Relaxed structures: MgCuBi

One point defect at a time was put into MgCuBi: Mg vacancy; Bi vacancy. The perfect cell has 24 atoms. Its lattice was held, and the atoms relaxed.

A neutral Mg vacancy in MgCuBi (F-43m), 24-atom cell, relaxed in PBEsol (GPAW):
{"group": "F-43m", "cell": {"a": 12.669}, "sites": [["Bi", "4c", 0.25, 0.25, 0.25], ["Bi", "4d", 0.25, 0.25, 0.75], ["Bi", "24f", 0, 0, 0.2456], ["Cu", "16e", 0.1231, 0.1231, 0.6231], ["Cu", "16e", 0.1246, 0.1246, 0.1246], ["Mg", "4b", 0, 0, 0.5], ["Mg", "24g", 0.0002, 0.25, 0.25]]}

A neutral Bi vacancy in MgCuBi (F-43m), 24-atom cell, relaxed in PBEsol (GPAW):
{"group": "F-43m", "cell": {"a": 12.669}, "sites": [["Bi", "4c", 0.25, 0.25, 0.25], ["Bi", "24f", 0, 0, 0.2491], ["Cu", "16e", 0.121, 0.121, 0.621], ["Cu", "16e", 0.1265, 0.1265, 0.1265], ["Mg", "4a", 0, 0, 0], ["Mg", "4b", 0, 0, 0.5], ["Mg", "24g", 0.0131, 0.25, 0.75]]}
